Relaxed structures: BiSb3Se2Te4

In a sheet of BiSb3Se2Te4, one Sb atom in 6 (site 2 of 3) was replaced by Ti or Ge. All runs used one cell of 20 atoms, in which the atoms and the in-plane lattice relaxed.

Ti substituting for Sb (site 2 of 3) in a sheet of BiSb3Se2Te4, 1 in 6, spin-polarized, relaxed in PBEsol (VASP):
20
Lattice="0 -8.3897 0 7.243 4.1948 0 0 0 20.0939" pbc="T T F"
Te 2.383 -4.195 6.547
Te 2.349 0 6.547
Te 6.103 -2.105 6.59
Te 6.103 2.105 6.59
Sb 0.024 -4.195 8.178
Bi 3.614 -2.077 8.359
Sb 0.042 0 8.382
Bi 3.614 2.077 8.359
Se 4.853 -4.195 10.118
Se 1.282 -6.495 10.218
Se 1.282 -1.895 10.218
Se 4.644 0 10.249
Ti 2.43 0 11.558
Sb 2.441 -4.195 11.878
Sb 6.025 -2.126 11.932
Sb 6.025 2.126 11.932
Te 3.495 -1.92 13.379
Te 0.23 0 13.401
Te 3.495 1.92 13.379
Te 0.007 -4.195 13.577

Ge substituting for Sb (site 2 of 3) in a sheet of BiSb3Se2Te4, 1 in 6, relaxed in PBEsol (VASP):
20
Lattice="0 -8.2899 0 7.1853 4.145 0 0 0 20.0939" pbc="T T F"
Te 2.301 -4.145 6.506
Te 6.077 -2.062 6.538
Te 2.312 0 6.479
Te 6.077 2.062 6.538
Sb 0.004 -4.145 8.347
Bi 3.587 -2.066 8.268
Sb 0.023 0 8.312
Bi 3.587 2.066 8.268
Se 1.201 -6.259 10.096
Se 4.816 -4.145 10.111
Se 1.201 -2.031 10.096
Se 4.77 0 10.142
Ge 2.407 0 11.84
Sb 2.403 -4.145 11.871
Sb 5.993 -2.079 11.898
Sb 5.993 2.079 11.898
Te 3.537 -1.985 13.518
Te 0.13 0 13.539
Te 3.537 1.985 13.518
Te 0.005 -4.145 13.61
